Crystal record: La3Ni20P6 (Fm-3m)

The starting structure is that of La3Pd20P6 (Fm-3m), with Pd replaced by Ni.

Method
VASP relaxed the atoms and the lattice in PBE, with PBE PAW potentials (P, Ni_pv, La), a 520 eV cutoff, Gaussian smearing of 0.1 eV and 4×4×4 k-points along the computed cell's own vectors. The spins are collinear and spin–orbit coupling is left out, so no moment has an orbital part. An atom's moment is the part within a sphere round it, so the atoms' moments needn't add up to the cell's.

Computing times, on virtual CPUs of a shared Intel Xeon server
Method | k-points | Work | Runs | Total CPU time
PBE (VASP) | 4×4×4 | 1 cell of 29 atoms, relaxed | 2 | 1.7 h
A total includes any relaxation, mostly from another method's geometry, and further runs for band edges, spin states, other properties or references, whose cells and meshes can differ.

The PBE formation energy is against the pure elements, each relaxed by the same method, and has no fitted corrections. In a test on known compounds, such values lay typically 0.05 eV per atom from measured enthalpies, and over 0.18 in one case of ten. It doesn't show whether the crystal is stable against other compounds.

Structure
The crystal is cubic (Fm-3m). Its 29-atom cell in POSCAR format:
La3Ni20P6
1.0
0 5.7254 5.7254
5.7254 0 5.7254
5.7254 5.7254 0
P Ni La
6 20 3
Direct
0.7359 0.2641 0.2641
0.2641 0.7359 0.7359
0.2641 0.7359 0.2641
0.7359 0.2641 0.7359
0.2641 0.2641 0.7359
0.7359 0.7359 0.2641
0.389 0.389 0.389
0.611 0.611 0.611
0.389 0.389 0.8331
0.389 0.8331 0.389
0.611 0.611 0.1669
0.611 0.1669 0.611
0.8331 0.389 0.389
0.1669 0.611 0.611
0.3535 0 0
0.6465 0 0
0 0.3535 0.6465
0 0.6465 0.3535
0 0.3535 0
0.6465 0 0.3535
0 0.6465 0
0.3535 0 0.6465
0 0 0.3535
0 0 0.6465
0.6465 0.3535 0
0.3535 0.6465 0
0.25 0.25 0.25
0.75 0.75 0.75
0 0 0

Spin moments in μB, in the same order of atoms:
PBE: 0.00 0.00 0.00 0.00 0.00 0.00 0.00 0.00 0.00 0.00 0.00 0.00 0.00 0.00 0.00 0.00 0.00 0.00 0.00 0.00 0.00 0.00 0.00 0.00 0.00 0.00 0.00 0.00 0.00

Results
Net spin moment of the 29-atom cell: PBE gives 0.00 μB
Formation energy: PBE gives −0.501 eV/atom
Volume: PBE gives 12.94 Å³ per atom

In PBE the state given has no atom with a moment of 0.1 μB or more, and no gap or one of under 0.1 eV. Its spins started with sizes of 1.5 μB on Ni. The crystal was relaxed from a start with parallel spins. No antiparallel start was tried, and one might keep its moments. The relaxation kept the symmetry of the atoms and their starting spins. Any distortions of under 0.02 Å were then averaged out.